Monoclinic Hf2Zr4B3C from first principles

Hf2Zr4B3C was built from HfZr2C2 (Immm) by replacing 75% of the C by B in an ordered pattern.

Structure relaxed by r2SCAN in a DFT program. Relaxed separately: the hybrid HSE12s, PBEsol and the machine-learned potential PET-OMAD-S.

Computing times, on virtual CPUs of a shared AMD EPYC server
Method | k-points | One run
r2SCAN | 7×7×6 | 2.8 min on 1 CPU
PBEsol | 7×7×6 | 1.9 min on 1 CPU
HSE12s | 7×7×6 | 1.7 min on 8 CPUs
PET-OMAD-S | n/a | under 1 s on 1 CPU
One run is the wall time to compute the 10-atom cell from scratch, at fixed geometry with those k-points, plus any analysis of its bands, orbitals and charges, which differs between methods.

The formation energy's elemental references include diamond-cubic C. HSE12s tends to make a metal's bands too wide and its moments too large, so a GGA is often nearer to measurement. HSE12s is a refit of the screened hybrid HSE06, with more exact exchange of half the range. The density of states is a broadened average over interpolated bands, and can be 20% or more from the value at the Fermi level itself.

Property | Method and value
Formation energy (eV/atom) | r2SCAN gives −0.551, PBEsol gives −0.481, PET-OMAD-S gives −0.470
Volume per atom (Å³) | r2SCAN gives 16.56, HSE12s gives 16.51, PBEsol gives 16.09, PET-OMAD-S gives 16.30
Bulk modulus (GPa) | PBEsol gives 145, PET-OMAD-S gives 121
Density of states within 0.4 eV of E_F (states/eV per atom) | r2SCAN gives 0.53, HSE12s gives 0.41, PBEsol gives 0.62
Shear modulus (GPa) | PBEsol gives 83, PET-OMAD-S gives 71
Debye temperature from elasticity (K) | PBEsol gives 425, PET-OMAD-S gives 392

It has no band gap in r2SCAN, and the states at the Fermi level are mainly Zr d and Hf d. It has none in HSE12s either.

At 0 K, r2SCAN finds no imaginary vibration at the zone centre.

Monoclinic, C2 (No. 5), with a = 5.890 Å, b = 10.148 Å, c = 5.881 Å, β = 109.6°
B 2a (0, 0.4114, 0), 2b (0, 0.9123, 1/2), 2a (0, 0.0864, 0)
C 2b (0, 0.5864, 1/2)
Zr 4c (0.245, 0.5794, 0.254), 4c (0.244, 0.4261, 0.745)
Hf 4c (0.257, 0.2462, 0.253)